Relaxed structures: RePd5

Biaxial strain was applied to RePd5 in the (001) plane. Positive strain is tensile. The atoms and the rest of the lattice relaxed, so that the only stress is the imposed one.

RePd5 (Cmmm), relaxed in optPBE-vdW (VASP):
{"group": "Cmmm", "cell": {"a": 3.943, "b": 11.796, "c": 3.937}, "sites": [["Pd", "2c", 0, 0.5, 0.5], ["Pd", "4i", 0, 0.3409, 0], ["Pd", "4j", 0, 0.1626, 0.5], ["Re", "2a", 0, 0, 0]]}

RePd5 (Cmmm), relaxed in r2SCAN+SOC (our DFT code):
{"group": "Cmmm", "cell": {"a": 3.903, "b": 11.661, "c": 3.893}, "sites": [["Pd", "2c", 0, 0.5, 0.5], ["Pd", "4i", 0, 0.3408, 0], ["Pd", "4j", 0, 0.1625, 0.5], ["Re", "2a", 0, 0, 0]]}

RePd5 (Cmmm), -2.4% biaxial strain in the (001) plane, relaxed in r2SCAN (our DFT code):
{"group": "Cmmm", "cell": {"a": 3.804, "b": 11.387, "c": 3.998}, "sites": [["Pd", "2c", 0, 0.5, 0.5], ["Pd", "4i", 0, 0.3409, 0], ["Pd", "4j", 0, 0.1636, 0.5], ["Re", "2a", 0, 0, 0]]}

RePd5 (Cmmm), -2.4% biaxial strain in the (001) plane, relaxed in PBEsol (our DFT code):
{"group": "Cmmm", "cell": {"a": 3.779, "b": 11.302, "c": 3.974}, "sites": [["Pd", "2c", 0, 0.5, 0.5], ["Pd", "4i", 0, 0.3401, 0], ["Pd", "4j", 0, 0.1639, 0.5], ["Re", "2a", 0, 0, 0]]}

RePd5 (Cmmm), -2.4% biaxial strain in the (001) plane, relaxed in optPBE-vdW (VASP):
{"group": "Cmmm", "cell": {"a": 3.848, "b": 11.513, "c": 4.045}, "sites": [["Pd", "2c", 0, 0.5, 0.5], ["Pd", "4i", 0, 0.3407, 0], ["Pd", "4j", 0, 0.1637, 0.5], ["Re", "2a", 0, 0, 0]]}

RePd5 (Cmmm), -2.4% biaxial strain in the (001) plane, relaxed in r2SCAN+SOC (our DFT code):
{"group": "Cmmm", "cell": {"a": 3.809, "b": 11.381, "c": 4.002}, "sites": [["Pd", "2c", 0, 0.5, 0.5], ["Pd", "4i", 0, 0.3406, 0], ["Pd", "4j", 0, 0.1635, 0.5], ["Re", "2a", 0, 0, 0]]}

RePd5 (Cmmm), -2.4% biaxial strain in the (001) plane, relaxed in HSE06 (our DFT code):
{"group": "Cmmm", "cell": {"a": 3.788, "b": 11.408, "c": 3.977}, "sites": [["Pd", "2c", 0, 0.5, 0.5], ["Pd", "4i", 0, 0.3418, 0], ["Pd", "4j", 0, 0.163, 0.5], ["Re", "2a", 0, 0, 0]]}

RePd5 (Cmmm), -1.2% biaxial strain in the (001) plane, relaxed in r2SCAN (our DFT code):
{"group": "Cmmm", "cell": {"a": 3.851, "b": 11.527, "c": 3.943}, "sites": [["Pd", "2c", 0, 0.5, 0.5], ["Pd", "4i", 0, 0.341, 0], ["Pd", "4j", 0, 0.1631, 0.5], ["Re", "2a", 0, 0, 0]]}

RePd5 (Cmmm), -1.2% biaxial strain in the (001) plane, relaxed in PBEsol (our DFT code):
{"group": "Cmmm", "cell": {"a": 3.826, "b": 11.441, "c": 3.918}, "sites": [["Pd", "2c", 0, 0.5, 0.5], ["Pd", "4i", 0, 0.3403, 0], ["Pd", "4j", 0, 0.1634, 0.5], ["Re", "2a", 0, 0, 0]]}

RePd5 (Cmmm), -1.2% biaxial strain in the (001) plane, relaxed in optPBE-vdW (VASP):
{"group": "Cmmm", "cell": {"a": 3.895, "b": 11.654, "c": 3.989}, "sites": [["Pd", "2c", 0, 0.5, 0.5], ["Pd", "4i", 0, 0.3408, 0], ["Pd", "4j", 0, 0.1631, 0.5], ["Re", "2a", 0, 0, 0]]}

RePd5 (Cmmm), -1.2% biaxial strain in the (001) plane, relaxed in r2SCAN+SOC (our DFT code):
{"group": "Cmmm", "cell": {"a": 3.856, "b": 11.521, "c": 3.947}, "sites": [["Pd", "2c", 0, 0.5, 0.5], ["Pd", "4i", 0, 0.3407, 0], ["Pd", "4j", 0, 0.163, 0.5], ["Re", "2a", 0, 0, 0]]}

RePd5 (Cmmm), -1.2% biaxial strain in the (001) plane, relaxed in HSE06 (our DFT code):
{"group": "Cmmm", "cell": {"a": 3.834, "b": 11.549, "c": 3.927}, "sites": [["Pd", "2c", 0, 0.5, 0.5], ["Pd", "4i", 0, 0.342, 0], ["Pd", "4j", 0, 0.1624, 0.5], ["Re", "2a", 0, 0, 0]]}

RePd5 (Cmmm), +1.2% biaxial strain in the (001) plane, relaxed in r2SCAN (our DFT code):
{"group": "Cmmm", "cell": {"a": 3.945, "b": 11.807, "c": 3.838}, "sites": [["Pd", "2c", 0, 0.5, 0.5], ["Pd", "4i", 0, 0.3412, 0], ["Pd", "4j", 0, 0.162, 0.5], ["Re", "2a", 0, 0, 0]]}

RePd5 (Cmmm), +1.2% biaxial strain in the (001) plane, relaxed in PBEsol (our DFT code):
{"group": "Cmmm", "cell": {"a": 3.919, "b": 11.719, "c": 3.814}, "sites": [["Pd", "2c", 0, 0.5, 0.5], ["Pd", "4i", 0, 0.3405, 0], ["Pd", "4j", 0, 0.1625, 0.5], ["Re", "2a", 0, 0, 0]]}

RePd5 (Cmmm), +1.2% biaxial strain in the (001) plane, relaxed in optPBE-vdW (VASP):
{"group": "Cmmm", "cell": {"a": 3.99, "b": 11.937, "c": 3.884}, "sites": [["Pd", "2c", 0, 0.5, 0.5], ["Pd", "4i", 0, 0.3409, 0], ["Pd", "4j", 0, 0.162, 0.5], ["Re", "2a", 0, 0, 0]]}

RePd5 (Cmmm), +1.2% biaxial strain in the (001) plane, relaxed in r2SCAN+SOC (our DFT code):
{"group": "Cmmm", "cell": {"a": 3.95, "b": 11.801, "c": 3.839}, "sites": [["Pd", "2c", 0, 0.5, 0.5], ["Pd", "4i", 0, 0.3408, 0], ["Pd", "4j", 0, 0.1619, 0.5], ["Re", "2a", 0, 0, 0]]}

RePd5 (Cmmm), +1.2% biaxial strain in the (001) plane, relaxed in HSE06 (our DFT code):
{"group": "Cmmm", "cell": {"a": 3.927, "b": 11.829, "c": 3.824}, "sites": [["Pd", "2c", 0, 0.5, 0.5], ["Pd", "4i", 0, 0.3422, 0], ["Pd", "4j", 0, 0.1612, 0.5], ["Re", "2a", 0, 0, 0]]}

RePd5 (Cmmm), +2.4% biaxial strain in the (001) plane, relaxed in r2SCAN (our DFT code):
{"group": "Cmmm", "cell": {"a": 3.992, "b": 11.947, "c": 3.783}, "sites": [["Pd", "2c", 0, 0.5, 0.5], ["Pd", "4i", 0, 0.341, 0], ["Pd", "4j", 0, 0.1614, 0.5], ["Re", "2a", 0, 0, 0]]}

RePd5 (Cmmm), +2.4% biaxial strain in the (001) plane, relaxed in PBEsol (our DFT code):
{"group": "Cmmm", "cell": {"a": 3.965, "b": 11.858, "c": 3.761}, "sites": [["Pd", "2c", 0, 0.5, 0.5], ["Pd", "4i", 0, 0.3404, 0], ["Pd", "4j", 0, 0.162, 0.5], ["Re", "2a", 0, 0, 0]]}

RePd5 (Cmmm), +2.4% biaxial strain in the (001) plane, relaxed in optPBE-vdW (VASP):
{"group": "Cmmm", "cell": {"a": 4.037, "b": 12.079, "c": 3.83}, "sites": [["Pd", "2c", 0, 0.5, 0.5], ["Pd", "4i", 0, 0.3408, 0], ["Pd", "4j", 0, 0.1614, 0.5], ["Re", "2a", 0, 0, 0]]}

RePd5 (Cmmm), +2.4% biaxial strain in the (001) plane, relaxed in r2SCAN+SOC (our DFT code):
{"group": "Cmmm", "cell": {"a": 3.997, "b": 11.94, "c": 3.784}, "sites": [["Pd", "2c", 0, 0.5, 0.5], ["Pd", "4i", 0, 0.3406, 0], ["Pd", "4j", 0, 0.1614, 0.5], ["Re", "2a", 0, 0, 0]]}

RePd5 (Cmmm), +2.4% biaxial strain in the (001) plane, relaxed in HSE06 (our DFT code):
{"group": "Cmmm", "cell": {"a": 3.974, "b": 11.969, "c": 3.769}, "sites": [["Pd", "2c", 0, 0.5, 0.5], ["Pd", "4i", 0, 0.3421, 0], ["Pd", "4j", 0, 0.1608, 0.5], ["Re", "2a", 0, 0, 0]]}

RePd5 (Cmmm), +2.4% biaxial strain in the (001) plane, other dimensions held, relaxed in r2SCAN (our DFT code):
{"group": "Cmmm", "cell": {"a": 3.992, "b": 11.947, "c": 3.891}, "sites": [["Pd", "2c", 0, 0.5, 0.5], ["Pd", "4i", 0, 0.3427, 0], ["Pd", "4j", 0, 0.1607, 0.5], ["Re", "2a", 0, 0, 0]]}

RePd5 (Cmmm), +2.4% biaxial strain in the (001) plane, other dimensions held, relaxed in PBEsol (our DFT code):
{"group": "Cmmm", "cell": {"a": 3.965, "b": 11.858, "c": 3.866}, "sites": [["Pd", "2c", 0, 0.5, 0.5], ["Pd", "4i", 0, 0.3418, 0], ["Pd", "4j", 0, 0.1614, 0.5], ["Re", "2a", 0, 0, 0]]}

RePd5 (Cmmm), +2.4% biaxial strain in the (001) plane, other dimensions held, relaxed in optPBE-vdW (VASP):
{"group": "Cmmm", "cell": {"a": 4.037, "b": 12.079, "c": 3.937}, "sites": [["Pd", "2c", 0, 0.5, 0.5], ["Pd", "4i", 0, 0.3423, 0], ["Pd", "4j", 0, 0.1608, 0.5], ["Re", "2a", 0, 0, 0]]}

RePd5 (Cmmm), +2.4% biaxial strain in the (001) plane, other dimensions held, relaxed in r2SCAN+SOC (our DFT code):
{"group": "Cmmm", "cell": {"a": 3.997, "b": 11.94, "c": 3.893}, "sites": [["Pd", "2c", 0, 0.5, 0.5], ["Pd", "4i", 0, 0.3423, 0], ["Pd", "4j", 0, 0.1607, 0.5], ["Re", "2a", 0, 0, 0]]}

RePd5 (Cmmm), +2.4% biaxial strain in the (001) plane, other dimensions held, relaxed in HSE06 (our DFT code):
{"group": "Cmmm", "cell": {"a": 3.974, "b": 11.969, "c": 3.877}, "sites": [["Pd", "2c", 0, 0.5, 0.5], ["Pd", "4i", 0, 0.3439, 0], ["Pd", "4j", 0, 0.1598, 0.5], ["Re", "2a", 0, 0, 0]]}
